Relaxed structures: RuCoNi2Si8

Biaxial strain was applied to RuCoNi2Si8 in the (001) plane. Positive strain is tensile. Indices refer to the conventional cell of the ordered crystal (P2/m). On the hexagonal axes of the simpler crystal in which Co and Ru aren't told apart, (001) is of the type {0001}. The atoms and the rest of the lattice relaxed, so that the only stress is the imposed one.

RuCoNi2Si8 (P2/m), -1.5% biaxial strain in the (001) plane, relaxed in PBE (VASP):
{"group": "P2/m", "cell": {"a": 6.665, "b": 3.77, "c": 6.824, "beta": 109.7}, "sites": [["Co", "1a", 0, 0, 0], ["Ni", "1f", 0, 0.5, 0.5], ["Ni", "1g", 0.5, 0, 0.5], ["Ru", "1e", 0.5, 0.5, 0], ["Si", "2m", 0.1221, 0, 0.3656], ["Si", "2m", 0.3646, 0, 0.1352], ["Si", "2n", 0.1149, 0.5, 0.8726], ["Si", "2n", 0.3735, 0.5, 0.6233]]}

RuCoNi2Si8 (P2/m), -3% biaxial strain in the (001) plane, relaxed in PBE (VASP):
{"group": "P2/m", "cell": {"a": 6.564, "b": 3.713, "c": 6.907, "beta": 109.11}, "sites": [["Co", "1a", 0, 0, 0], ["Ni", "1f", 0, 0.5, 0.5], ["Ni", "1g", 0.5, 0, 0.5], ["Ru", "1e", 0.5, 0.5, 0], ["Si", "2m", 0.1211, 0, 0.3625], ["Si", "2m", 0.3673, 0, 0.1413], ["Si", "2n", 0.1134, 0.5, 0.8679], ["Si", "2n", 0.3744, 0.5, 0.6279]]}

RuCoNi2Si8 (P2/m), -4.5% biaxial strain in the (001) plane, relaxed in PBE (VASP):
{"group": "P2/m", "cell": {"a": 6.462, "b": 3.655, "c": 7.038, "beta": 108.41}, "sites": [["Co", "1a", 0, 0, 0], ["Ni", "1f", 0, 0.5, 0.5], ["Ni", "1g", 0.5, 0, 0.5], ["Ru", "1e", 0.5, 0.5, 0], ["Si", "2m", 0.1196, 0, 0.3582], ["Si", "2m", 0.3708, 0, 0.149], ["Si", "2n", 0.1115, 0.5, 0.8612], ["Si", "2n", 0.3755, 0.5, 0.634]]}

RuCoNi2Si8 (P2/m), -4.5% biaxial strain in the (001) plane, other dimensions held, relaxed in PBE (VASP):
{"group": "P2/m", "cell": {"a": 6.462, "b": 3.655, "c": 6.718, "beta": 109.49}, "sites": [["Co", "1a", 0, 0, 0], ["Ni", "1f", 0, 0.5, 0.5], ["Ni", "1g", 0.5, 0, 0.5], ["Ru", "1e", 0.5, 0.5, 0], ["Si", "2m", 0.1215, 0, 0.3651], ["Si", "2m", 0.3658, 0, 0.1395], ["Si", "2n", 0.1129, 0.5, 0.8686], ["Si", "2n", 0.3733, 0.5, 0.6247]]}
